Relaxed structures: Pd3Ag3Sn2

Shear strain was applied to Pd3Ag3Sn2 between [010] and [100]. The strain is the decrease of the right angle between them, in hundredths of a radian. Indices refer to the conventional cell of the ordered crystal (Pmm2). Only the atoms relaxed in the strained cells.

Pd3Ag3Sn2 (Pmm2), +2.25% shear strain between [010] and [100], relaxed in PBE (VASP):
{"group": "P2", "cell": {"a": 4.736, "b": 5.054, "c": 5.927, "beta": 91.29}, "sites": [["Ag", "1c", 0.5, 0.676, 0], ["Ag", "2e", 0.0012, 0.8377, 0.7455], ["Pd", "1b", 0, 0.3442, 0.5], ["Pd", "2e", 0.497, 0.1691, 0.2496], ["Sn", "1a", 0, 0.3129, 0], ["Sn", "1d", 0.5, 0.6531, 0.5]]}

Pd3Ag3Sn2 (Pmm2), +4.5% shear strain between [010] and [100], relaxed in PBE (VASP):
{"group": "P2", "cell": {"a": 4.737, "b": 5.054, "c": 5.928, "beta": 92.58}, "sites": [["Ag", "1c", 0.5, 0.675, 0], ["Ag", "2e", 0.0023, 0.8385, 0.7455], ["Pd", "1b", 0, 0.345, 0.5], ["Pd", "2e", 0.4943, 0.1683, 0.2498], ["Sn", "1a", 0, 0.3138, 0], ["Sn", "1d", 0.5, 0.6526, 0.5]]}

Pd3Ag3Sn2 (Pmm2), +6.75% shear strain between [010] and [100], relaxed in PBE (VASP):
{"group": "P2", "cell": {"a": 4.738, "b": 5.054, "c": 5.93, "beta": 93.87}, "sites": [["Ag", "1c", 0.5, 0.6734, 0], ["Ag", "2e", 0.0032, 0.8398, 0.7454], ["Pd", "1b", 0, 0.3462, 0.5], ["Pd", "2e", 0.4921, 0.167, 0.25], ["Sn", "1a", 0, 0.3151, 0], ["Sn", "1d", 0.5, 0.6518, 0.5]]}
